Relaxed structures: PdSbF6

One point defect at a time was put into PdSbF6: Pd vacancy; Sb vacancy; Pd interstitial. The perfect cell has 32 atoms. Its lattice was held, and the atoms relaxed.

A neutral Pd vacancy in PdSbF6 (Fm-3m), 32-atom cell, relaxed in r2SCAN:
{"group": "Pm-3m", "cell": {"a": 8.441}, "sites": [["F", "6e", 0, 0, 0.2797], ["F", "6f", 0.2726, 0.5, 0.5], ["F", "12h", 0, 0.2293, 0.5], ["Pd", "3c", 0, 0.5, 0.5], ["Sb", "1b", 0.5, 0.5, 0.5], ["Sb", "3d", 0, 0, 0.5]]}

A neutral Pd vacancy in PdSbF6 (Fm-3m), 32-atom cell, relaxed in PBEsol:
{"group": "Pm-3m", "cell": {"a": 8.31}, "sites": [["F", "6e", 0, 0, 0.2747], ["F", "6f", 0.2601, 0.5, 0.5], ["F", "12h", 0, 0.2347, 0.5], ["Pd", "3c", 0, 0.5, 0.5], ["Sb", "1b", 0.5, 0.5, 0.5], ["Sb", "3d", 0, 0, 0.5]]}

A neutral Pd vacancy in PdSbF6 (Fm-3m), 32-atom cell, relaxed in r2SCAN+SOC:
{"group": "Pm-3m", "cell": {"a": 8.451}, "sites": [["F", "6e", 0, 0, 0.28], ["F", "6f", 0.273, 0.5, 0.5], ["F", "12h", 0, 0.229, 0.5], ["Pd", "3c", 0, 0.5, 0.5], ["Sb", "1b", 0.5, 0.5, 0.5], ["Sb", "3d", 0, 0, 0.5]]}

A neutral Sb vacancy in PdSbF6 (Fm-3m), 32-atom cell, relaxed in r2SCAN:
{"group": "Pm-3m", "cell": {"a": 8.441}, "sites": [["F", "6e", 0, 0, 0.2733], ["F", "6f", 0.2192, 0.5, 0.5], ["F", "12h", 0, 0.225, 0.5], ["Pd", "1a", 0, 0, 0], ["Pd", "3c", 0, 0.5, 0.5], ["Sb", "3d", 0, 0, 0.5]]}

A neutral Sb vacancy in PdSbF6 (Fm-3m), 32-atom cell, relaxed in PBEsol:
{"group": "Pm-3m", "cell": {"a": 8.31}, "sites": [["F", "6e", 0, 0, 0.2653], ["F", "6f", 0.2227, 0.5, 0.5], ["F", "12h", 0, 0.2328, 0.5], ["Pd", "1a", 0, 0, 0], ["Pd", "3c", 0, 0.5, 0.5], ["Sb", "3d", 0, 0, 0.5]]}

A neutral Sb vacancy in PdSbF6 (Fm-3m), 32-atom cell, relaxed in r2SCAN+SOC:
{"group": "Pm-3m", "cell": {"a": 8.451}, "sites": [["F", "6e", 0, 0, 0.2737], ["F", "6f", 0.219, 0.5, 0.5], ["F", "12h", 0, 0.2249, 0.5], ["Pd", "1a", 0, 0, 0], ["Pd", "3c", 0, 0.5, 0.5], ["Sb", "3d", 0, 0, 0.5]]}

A neutral Pd interstitial in PdSbF6 (Fm-3m), 32-atom cell, relaxed in r2SCAN:
{"group": "P-43m", "cell": {"a": 8.441}, "sites": [["F", "12i", 0.0223, 0.2484, 0.2484], ["F", "12i", 0.25, 0.25, 0.4795], ["Pd", "1a", 0, 0, 0], ["Pd", "4e", 0.2494, 0.2494, 0.7506], ["Sb", "4e", 0.2515, 0.2515, 0.2515]]}

A neutral Pd interstitial in PdSbF6 (Fm-3m), 32-atom cell, relaxed in PBEsol:
{"group": "P-43m", "cell": {"a": 8.31}, "sites": [["F", "12i", 0.0052, 0.2443, 0.2443], ["F", "12i", 0.249, 0.249, 0.4941], ["Pd", "1a", 0, 0, 0], ["Pd", "4e", 0.2506, 0.2506, 0.7494], ["Sb", "4e", 0.2509, 0.2509, 0.2509]]}

A neutral Pd interstitial in PdSbF6 (Fm-3m), 32-atom cell, relaxed in r2SCAN+SOC:
{"group": "P-43m", "cell": {"a": 8.451}, "sites": [["F", "12i", 0.0222, 0.2478, 0.2478], ["F", "12i", 0.2496, 0.2496, 0.4789], ["Pd", "1a", 0, 0, 0], ["Pd", "4e", 0.2497, 0.2497, 0.7503], ["Sb", "4e", 0.2512, 0.2512, 0.2512]]}
